Monoclinic HfCr2TiN2 from first principles

This crystal was derived from HfZr2TiN2 (Pm; itself made from Hf2N by substitution) by replacing Zr by Cr.

How was it computed?
Structure relaxed by r2SCAN in the program VASP. Also run on that structure: WC (GPAW). Relaxed separately: PBEsol (VASP) and the machine-learned potential SevenNet-l3i5.

Computing times, on virtual CPUs of a shared Intel Xeon server
Method | k-points | One run
r2SCAN (VASP) | 7×11×7 | not given
PBEsol (VASP) | 7×11×7 | not given
WC (GPAW) | 7×11×7 | 5.4 min on 8 CPUs
SCAN (VASP) | 7×11×7 | not given
SevenNet-l3i5 | n/a | under 1 s on 1 CPU
One run is the wall time to compute the 6-atom cell from scratch, at fixed geometry with those k-points, plus any analysis of its bands, orbitals and charges, which differs between methods.

r2SCAN tends to overstate a metal's moments. The density of states is a broadened average over interpolated bands, and can be 20% or more from the value at the Fermi level itself. Bulk HfCr2TiN2 was computed with parallel spins. At its relaxed geometry under PBEsol, the lower of two antiparallel starts ends within 15 meV per magnetic atom, so the true order is left open. That test may not hold for r2SCAN, which finds much larger moments.

Where are the atoms?
The crystal is monoclinic (Pm). Its primitive cell in POSCAR format:
HfCr2TiN2
1.0
5.0385 0 -0.0536
0 2.9697 0
-0.0659 0 4.7278
N Ti Cr Hf
2 1 2 1
Direct
0.9694 0 0.0126
0.5291 0.5 0.4957
0.35 0 0.2494
0.6522 0 0.7457
0.8423 0.5 0.2493
0.1571 0.5 0.7472

What does the calculation predict?
Property | Method and value
Formation energy (eV/atom) | PBEsol gives −0.945, SevenNet-l3i5 gives −0.766
Spin moment per atom (μB) | PBEsol gives 0.16, WC gives 0.25
Volume per atom (Å³) | PBEsol gives 11.23, SevenNet-l3i5 gives 11.59
Bulk modulus (GPa) | SevenNet-l3i5 gives 177
Density of states at E_F (states/eV per atom) | PBEsol gives 0.69, WC gives 0.65

What is known of its stability?
At 0 K, SevenNet-l3i5 finds no imaginary vibration in a supercell of 48 atoms.